Trigonal Ti5V2C2N5 from first principles

The starting structure is that of TiN (Fm-3m), with 2/7 of the N replaced by C and 2/7 of the Ti replaced by V in one ordered arrangement.

How was it computed?
PBE: plane-wave DFT (VASP), gave the structure
PET-OMAD-S: machine-learned potential, relaxed for itself

Computing times, on virtual CPUs of a shared server
Method | k-points | One run
PBE (VASP) | 12×12×12 | 3.5 min on 12 CPUs
r2SCAN (VASP) | 12×12×12 | 5.2 min on 16 CPUs
PET-OMAD-S | n/a | under 1 s on 1 CPU
One run is the wall time to compute the 14-atom cell from scratch, at fixed geometry with those k-points, plus any analysis of its bands, orbitals and charges, which differs between methods.

The density of states is a broadened average over interpolated bands, and can be 20% or more from the value at the Fermi level itself. The formation energy's elemental references include diamond-cubic C.

Where are the atoms?
The crystal is trigonal (R3m). Its primitive cell in POSCAR format:
Ti5V2C2N5
1.0
1.4983 -2.5951 0
1.4983 2.5951 0
-1.4983 0.865 17.0707
C N Ti V
2 5 5 2
Direct
0.853 0.9265 0.7796
0.7148 0.3574 0.0723
0.2839 0.6419 0.9258
0.4265 0.2133 0.6398
0.9996 0.4998 0.4995
0.5744 0.7872 0.3617
0.1467 0.0733 0.22
0.0003 0.0001 0.0004
0.5676 0.2838 0.8514
0.7136 0.8568 0.5704
0.8609 0.4305 0.2914
0.4297 0.7148 0.1445
0.1421 0.571 0.7131
0.2868 0.1434 0.4303

What does the calculation predict?
Property | Method and value
Formation energy (eV/atom) | PBE gives −1.325, PET-OMAD-S gives −1.499
Volume per atom (Å³) | PBE gives 9.48, PET-OMAD-S gives 9.18
Bulk modulus (GPa) | PET-OMAD-S gives 275
Density of states within 0.4 eV of E_F (states/eV per atom) | PBE gives 0.46

It has no band gap in PBE, and the states at the Fermi level are mainly Ti d and V d.

What is known of its stability?
At 0 K, PET-OMAD-S finds it unstable, with imaginary vibration in a supercell of 56 atoms (down to 256i cm⁻¹).